Relaxed structures: GaAl5N6

In GaAl5N6, one Al atom in 20 (site 3 of 3) was replaced by Mg or Si. All runs used one cell of 48 atoms, in which the atoms and the lattice relaxed.

Mg substituting for Al (site 3 of 3) in GaAl5N6 (R3), 1 in 20, spin-polarized, relaxed in PBE (VASP):
{"group": "R3", "cell": {"a": 10.925, "c": 15.22}, "sites": [["Al", "3a", 0, 0, 0.3332], ["Al", "9b", 0.0002, 0.4996, 0.9995], ["Al", "9b", 0.0005, 0.8333, 0.5001], ["Al", "9b", 0.0005, 0.833, 0.1674], ["Al", "9b", 0.0009, 0.3335, 0.5004], ["Al", "9b", 0.0013, 0.5013, 0.3336], ["Al", "9b", 0.167, 0.6675, 0.4992], ["Ga", "3a", 0, 0, 0.6667], ["Ga", "9b", 0.1666, 0.8323, 0.0005], ["Mg", "3a", 0, 0, 0.0003], ["N", "3a", 0, 0, 0.2067], ["N", "3a", 0, 0, 0.5367], ["N", "3a", 0, 0, 0.8642], ["N", "9b", 0.0002, 0.5004, 0.2071], ["N", "9b", 0.0005, 0.5, 0.5373], ["N", "9b", 0.0044, 0.3377, 0.3743], ["N", "9b", 0.0059, 0.8394, 0.3741], ["N", "9b", 0.1589, 0.6705, 0.7106], ["N", "9b", 0.1637, 0.6684, 0.3731], ["N", "9b", 0.1664, 0.3341, 0.2067]]}

Si substituting for Al (site 3 of 3) in GaAl5N6 (R3), 1 in 20, relaxed in PBE (VASP):
{"group": "R3", "cell": {"a": 10.891, "c": 15.225}, "sites": [["Al", "3a", 0, 0, 0.3351], ["Al", "9b", 0.0003, 0.8357, 0.1674], ["Al", "9b", 0.0007, 0.8329, 0.4999], ["Al", "9b", 0.0007, 0.3326, 0.4996], ["Al", "9b", 0.1651, 0.6677, 0.5006], ["Al", "9b", 0.1652, 0.3334, 0.6671], ["Al", "9b", 0.1657, 0.8323, 0.3323], ["Ga", "3a", 0, 0, 0.6662], ["Ga", "9b", 0.1659, 0.3338, 0.9988], ["N", "3a", 0, 0, 0.209], ["N", "3a", 0, 0, 0.5363], ["N", "3a", 0, 0, 0.8803], ["N", "9b", 0.0005, 0.828, 0.7087], ["N", "9b", 0.0007, 0.5007, 0.8722], ["N", "9b", 0.004, 0.8361, 0.3744], ["N", "9b", 0.0054, 0.3372, 0.3741], ["N", "9b", 0.1566, 0.1515, 0.0389], ["N", "9b", 0.1665, 0.3334, 0.5416], ["N", "9b", 0.1669, 0.334, 0.869], ["Si", "3a", 0, 0, 0.9992]]}
